Relaxed structures: Pb2SbVO6

In Pb2SbVO6, every Sb atom was replaced by As or Bi. Each began in the structure of Pb2SbVO6, and the atoms and the lattice relaxed within its symmetry.

Pb2AsVO6 (Amm2), held on the lattice of Pb2SbVO6, relaxed in PBEsol (VASP):
{"group": "Amm2", "cell": {"a": 8.076, "b": 5.624, "c": 5.68}, "sites": [["As", "2a", 0, 0, 0.5027], ["O", "4c", 0.2751, 0, 0.5551], ["O", "4d", 0, 0.248, 0.3026], ["O", "4e", 0.5, 0.2438, 0.2935], ["Pb", "4c", 0.2419, 0, 0.9653], ["V", "2b", 0.5, 0, 0.4783]]}
